Relaxed structures: MnRhBi3

In MnRhBi3, every Rh atom was replaced by Co, Ru or Ir. Each began in the structure of MnRhBi3, and the atoms and the lattice relaxed within its symmetry.

MnRhBi3 (Cmmm), spin-polarized, relaxed in r2SCAN (VASP):
{"group": "Cmmm", "cell": {"a": 8.938, "b": 14.01, "c": 4.128}, "sites": [["Bi", "4i", 0, 0.3452, 0], ["Bi", "8q", 0.1923, 0.1204, 0.5], ["Mn", "2a", 0, 0, 0], ["Mn", "2c", 0, 0.5, 0.5], ["Rh", "4g", 0.2026, 0.5, 0]]}

MnRhBi3 (Cmmm), spin-polarized, relaxed in PBEsol (GPAW) (doubtful: it relaxed to a cell whose proportions differ from the given one's by over 8%):
{"group": "Cmmm", "cell": {"a": 9.104, "b": 13.2, "c": 3.991}, "sites": [["Bi", "4i", 0, 0.345, 0], ["Bi", "8q", 0.1814, 0.1268, 0.5], ["Mn", "2a", 0, 0, 0], ["Mn", "2c", 0, 0.5, 0.5], ["Rh", "4g", 0.2091, 0.5, 0]]}

MnRuBi3 (Cmmm), spin-polarized, relaxed in PBEsol (GPAW):
{"group": "Cmmm", "cell": {"a": 8.785, "b": 13.274, "c": 4.066}, "sites": [["Bi", "4i", 0, 0.3359, 0], ["Bi", "8q", 0.1879, 0.1239, 0.5], ["Mn", "2a", 0, 0, 0], ["Mn", "2c", 0, 0.5, 0.5], ["Ru", "4g", 0.1957, 0.5, 0]]}

MnIrBi3 (Cmmm), spin-polarized, relaxed in PBEsol (GPAW) (doubtful: two programs disagree under PBEsol):
{"group": "Cmmm", "cell": {"a": 9.114, "b": 13.383, "c": 3.989}, "sites": [["Bi", "4i", 0, 0.347, 0], ["Bi", "8q", 0.181, 0.1263, 0.5], ["Ir", "4g", 0.2096, 0.5, 0], ["Mn", "2a", 0, 0, 0], ["Mn", "2c", 0, 0.5, 0.5]]}

MnCoBi3 (Cmmm), held on the lattice of MnRhBi3, spin-polarized, relaxed in r2SCAN (VASP):
{"group": "Cmmm", "cell": {"a": 8.933, "b": 14.014, "c": 4.129}, "sites": [["Bi", "4i", 0, 0.3529, 0], ["Bi", "8q", 0.1956, 0.1149, 0.5], ["Co", "4g", 0.2059, 0.5, 0], ["Mn", "2a", 0, 0, 0], ["Mn", "2c", 0, 0.5, 0.5]]}

MnCoBi3 (Cmmm), held on the lattice of MnRhBi3, spin-polarized, relaxed in PBEsol (GPAW) (doubtful: it relaxed to a cell whose proportions differ from the given one's by over 8%):
{"group": "Cmmm", "cell": {"a": 9.102, "b": 13.201, "c": 3.991}, "sites": [["Bi", "4i", 0, 0.3522, 0], ["Bi", "8q", 0.1888, 0.1206, 0.5], ["Co", "4g", 0.2102, 0.5, 0], ["Mn", "2a", 0, 0, 0], ["Mn", "2c", 0, 0.5, 0.5]]}
